Computed properties of Cs2In2Br3F3 (R3m)

Cs2In2Br3F3 was built from Cs2Tl2Br3F3 (R3m; itself made from CsTlF3 by substitution) by replacing Tl by In.

Method
The geometry is from LDA (Quantum ESPRESSO, 50 Ry cutoff) under symmetry constraints. Single-point runs followed with the hybrid HSE06 (VASP). Values from the machine-learned potential PET-MAD-S 1.6 follow a separate relaxation.

Computing times, on virtual CPUs of a shared server
Method | k-points | One run
LDA (Quantum ESPRESSO) | 4×4×4 | 2.1 min on 2 CPUs
HSE06 (VASP) | 2×2×2 | not given
PET-MAD-S 1.6 | n/a | under 1 s on 1 CPU
One run is the wall time to compute the 10-atom cell from scratch, at fixed geometry with those k-points, plus any analysis of its bands, orbitals and charges, which differs between methods.

A machine-learned potential finds that this structure, once disturbed, distorts and gains at least 13 meV per atom. The formation energy's elemental references include the Br2 molecule.

Structure
The crystal is trigonal (R3m). Its primitive cell in POSCAR format:
Cs2In2Br3F3
1.0
3.6052 2.0815 5.7514
-3.6052 2.0815 5.7514
0 -4.1629 5.7514
F Br Cs In
3 3 2 2
Direct
0.7787 0.7787 0.1789
0.7787 0.1789 0.7787
0.1789 0.7787 0.7787
0.2443 0.7335 0.2443
0.7335 0.2443 0.2443
0.2443 0.2443 0.7335
0.2407 0.2407 0.2407
0.7708 0.7708 0.7708
0.5462 0.5462 0.5462
0.984 0.984 0.984

In has 3 Br at 2.63 to 3.15 and 3 F at 2.08 to 2.56 Å.

Properties
Property | Method and value
Band gap (eV) | LDA gives 2.33, HSE06 gives 3.27
Formation energy (eV/atom) | LDA gives −2.060, PET-MAD-S 1.6 gives −2.115
Volume per atom (Å³) | LDA gives 25.90, PET-MAD-S 1.6 gives 28.70
Harmonic-mean electron mass (m_e) | LDA gives 0.595
Harmonic-mean hole mass (m_e) | LDA gives 1.24

In LDA the gap is indirect; the valence edge is mainly In s, Br p and F p.

Stability
At 0 K, PET-MAD-S 1.6 finds it unstable, with imaginary vibration at the zone centre (down to 36i cm⁻¹).